Crystal record: ZnMg4Se2Te3 (I-4m2)

This crystal was modelled from CdHg4Se2Te3 (I-4m2; itself made from HgTe by substitution) by replacing Cd by Zn, then replacing Hg by Mg.

Structure relaxed by r2SCAN in our DFT code. Also run on that structure: the hybrid HSE06 (VASP). Relaxed separately: PBEsol (our DFT code) and r2SCAN+rVV10+SOC (our DFT code).

Computing times, on virtual CPUs of a shared AMD EPYC server
Method | k-points | One run
r2SCAN (our DFT code) | 6×6×6 | 1.7 min on 1 CPU
PBEsol (our DFT code) | 6×6×6 | 63 s on 1 CPU
r2SCAN+rVV10+SOC (our DFT code) | 6×6×6 | 83 s on 4 CPUs
HSE06 (VASP) | 3×3×3 | not given
One run is the wall time to compute the 10-atom cell from scratch, at fixed geometry with those k-points, plus any analysis of its bands, orbitals and charges, which differs between methods.

{"space_group": "I-4m2 (No. 119)", "abc_angstrom": [4.378, 4.378, 30.9], "angles": [90, 90, 90], "sites": [["Se", "4f", 0.5, 0, 0.1494], ["Zn", "2b", 0, 0, 0.5], ["Te", "2c", 0, 0.5, 0.25], ["Te", "4f", 0, 0.5, 0.0488], ["Mg", "4e", 0, 0, 0.1037], ["Mg", "4e", 0, 0, 0.3047]]}

Mg has 2 Se at 2.61 and 2 Te at 2.77 Å; Zn has 4 Te at 2.66 Å.

At 0 K, r2SCAN finds no imaginary vibration at the zone centre.

Property | Method and value
Band gap (eV) | r2SCAN gives 2.18, HSE06 gives 2.50, PBEsol gives 1.56, r2SCAN+rVV10+SOC gives 1.90
Formation energy (eV/atom) | r2SCAN gives −1.102, PBEsol gives −0.877, r2SCAN+rVV10+SOC gives −1.069
Volume per atom (Å³) | r2SCAN gives 29.62, PBEsol gives 29.26, r2SCAN+rVV10+SOC gives 29.27
Bulk modulus (GPa) | PBEsol gives 43
Harmonic-mean electron mass (m_e) | r2SCAN gives 0.204, PBEsol gives 0.164
Harmonic-mean hole mass (m_e) | r2SCAN gives 0.54, PBEsol gives 0.44
Shear modulus (GPa) | PBEsol gives 15

In r2SCAN the gap is direct; the valence edge is mainly Te p.